Relaxed structures: TiCo2Ni

One point defect at a time was put into TiCo2Ni: Ti vacancy; Ti-on-Ni antisite; Co-on-Ni antisite. The perfect cell has 32 atoms. Its lattice was held, and the atoms relaxed.

A neutral Ti vacancy in TiCo2Ni (P4/mmm), 32-atom cell, spin-polarized, relaxed in r2SCAN (doubtful):
{"group": "I4/mmm", "cell": {"a": 7.081, "c": 14.751}, "sites": [["Co", "16n", 0, 0.2431, 0.1233], ["Co", "16n", 0, 0.2512, 0.3758], ["Ni", "8f", 0.25, 0.25, 0.25], ["Ni", "8h", 0.2398, 0.2398, 0], ["Ti", "2b", 0, 0, 0.5], ["Ti", "4c", 0, 0.5, 0], ["Ti", "4d", 0, 0.5, 0.25], ["Ti", "4e", 0, 0, 0.2525]]}

A neutral Ti vacancy in TiCo2Ni (P4/mmm), 32-atom cell, spin-polarized, relaxed in PBEsol:
{"group": "I4/mmm", "cell": {"a": 7.103, "c": 14.179}, "sites": [["Co", "16n", 0, 0.2396, 0.1222], ["Co", "16n", 0, 0.2517, 0.3758], ["Ni", "8f", 0.25, 0.25, 0.25], ["Ni", "8h", 0.2432, 0.2432, 0], ["Ti", "2b", 0, 0, 0.5], ["Ti", "4c", 0, 0.5, 0], ["Ti", "4d", 0, 0.5, 0.25], ["Ti", "4e", 0, 0, 0.2547]]}

A neutral Ti-on-Ni antisite in TiCo2Ni (P4/mmm), 32-atom cell, spin-polarized, relaxed in r2SCAN (doubtful):
{"group": "I4/mmm", "cell": {"a": 7.081, "c": 14.751}, "sites": [["Co", "16n", 0, 0.2483, 0.1265], ["Co", "16n", 0, 0.2584, 0.3749], ["Ni", "2a", 0, 0, 0], ["Ni", "4c", 0, 0.5, 0], ["Ni", "4d", 0, 0.5, 0.25], ["Ni", "4e", 0, 0, 0.2538], ["Ti", "2b", 0, 0, 0.5], ["Ti", "8f", 0.25, 0.25, 0.25], ["Ti", "8h", 0.239, 0.239, 0]]}

A neutral Ti-on-Ni antisite in TiCo2Ni (P4/mmm), 32-atom cell, spin-polarized, relaxed in PBEsol:
{"group": "I4/mmm", "cell": {"a": 7.103, "c": 14.179}, "sites": [["Co", "16n", 0, 0.2486, 0.3733], ["Co", "16n", 0, 0.2552, 0.1235], ["Ni", "2b", 0, 0, 0.5], ["Ni", "4c", 0, 0.5, 0], ["Ni", "4d", 0, 0.5, 0.25], ["Ni", "4e", 0, 0, 0.2455], ["Ti", "2a", 0, 0, 0], ["Ti", "8f", 0.25, 0.25, 0.25], ["Ti", "8h", 0.237, 0.237, 0.5]]}

A neutral Co-on-Ni antisite in TiCo2Ni (P4/mmm), 32-atom cell, spin-polarized, relaxed in r2SCAN (doubtful):
{"group": "I4/mmm", "cell": {"a": 7.081, "c": 14.751}, "sites": [["Co", "2b", 0, 0, 0.5], ["Co", "16n", 0, 0.2497, 0.125], ["Co", "16n", 0, 0.2514, 0.3746], ["Ni", "2a", 0, 0, 0], ["Ni", "4c", 0, 0.5, 0], ["Ni", "4d", 0, 0.5, 0.25], ["Ni", "4e", 0, 0, 0.2504], ["Ti", "8f", 0.25, 0.25, 0.25], ["Ti", "8h", 0.2467, 0.2467, 0.5]]}

A neutral Co-on-Ni antisite in TiCo2Ni (P4/mmm), 32-atom cell, spin-polarized, relaxed in PBEsol:
{"group": "I4/mmm", "cell": {"a": 7.103, "c": 14.179}, "sites": [["Co", "2a", 0, 0, 0], ["Co", "16n", 0, 0.2497, 0.3749], ["Co", "16n", 0, 0.2505, 0.1248], ["Ni", "2b", 0, 0, 0.5], ["Ni", "4c", 0, 0.5, 0], ["Ni", "4d", 0, 0.5, 0.25], ["Ni", "4e", 0, 0, 0.2494], ["Ti", "8f", 0.25, 0.25, 0.25], ["Ti", "8h", 0.2492, 0.2492, 0]]}
